Computed properties of Sc3Pd2Ga (P4/mmm)

This crystal was built from Sc3Pd2Zn (P4/mmm) by replacing Zn by Ga.

Method
Our DFT code relaxed the cell in r2SCAN, with our DFT code's soft PAW datasets, plane waves to 500 eV, Gaussian smearing of 0.1 eV. A copy was also relaxed with PBEsol (our DFT code).

Computing times, on virtual CPUs of a shared AMD EPYC server
Method | k-points | One run
r2SCAN (our DFT code) | 10×10×4 | 31 s on 1 CPU
PBEsol (our DFT code) | 10×10×4 | 24 s on 1 CPU
r2SCAN+rVV10 (VASP) | 10×10×4 | not given
HSE06 (our DFT code) | 8×8×3 | 51 s on 2 CPUs
PBEsol+DMFT (w2dynamics) | 12×12×4 | not given
One run is the wall time to compute the 6-atom cell from scratch, at fixed geometry with those k-points, plus any analysis of its bands, orbitals and charges, which differs between methods. DMFT's k-points and times are for primitive cells, which can have fewer atoms, and one run covers its bands and all the iterations of its loop.

The plasma energy is the unscreened one, from the bands' slopes on the Fermi surface, which was sampled on a fine grid of its own, and not on the k-mesh. It is not the plasmon's energy, which is shifted by transitions between bands. Among metals that have been measured, Drude fits to optical data mostly come within 10% of such values for simple and noble metals. They are up to about 40% lower for transition metals and their compounds, and lower still for strongly correlated ones. The mean over directions is a root mean square, and can be far from the value in any one direction: here the values in the basal plane and along c differ by a factor of up to 1.6. The resistivity is only the part that phonons cause in a perfect, ordered crystal, by the Boltzmann equation with harmonic phonons and no thermal expansion. In tests, half of 74 compounds measured 1.1 to 2 times r2SCAN's value, or 1.2 to 2.1 times PBEsol's, in part from their defects. A quarter measured more, carbides often several times as much, and a few about a third less than was computed. The mean over directions is the inverse of the mean conductivity, and is near a polycrystal's value.

Structure
The crystal is tetragonal (P4/mmm). Its primitive cell in POSCAR format:
Sc3Pd2Ga
1.0
3.3537 0 0
0 3.3537 0
0 0 9.6795
Sc Ga Pd
3 1 2
Direct
0 0 0
0 0 0.329
0 0 0.671
0.5 0.5 0.5
0.5 0.5 0.1681
0.5 0.5 0.8319

Stability
At 0 K, r2SCAN finds no imaginary vibration in a supercell of 192 atoms.

Properties
Property | Method and value
Formation energy (eV/atom) | r2SCAN gives −0.848, PBEsol gives −0.818
Volume per atom (Å³) | r2SCAN gives 18.14, PBEsol gives 17.67
Resistivity from phonons at 300 K (mean over directions), in μΩ cm | r2SCAN gives 23.0, PBEsol gives 23.8
Drude plasma energy (mean over directions), in eV | r2SCAN gives 4.54, PBEsol gives 4.29

It has no band gap in r2SCAN. It has none in HSE06 either. Dynamical mean-field theory (PBEsol+DMFT in w2dynamics; U = 5.1 eV and J = 0.7 eV on Pd d) describes the paramagnet at 600 K. Such results depend on U and J. The paramagnet is a Fermi liquid. It has a mass enhancement of 1.0 and no large unscreened d moment.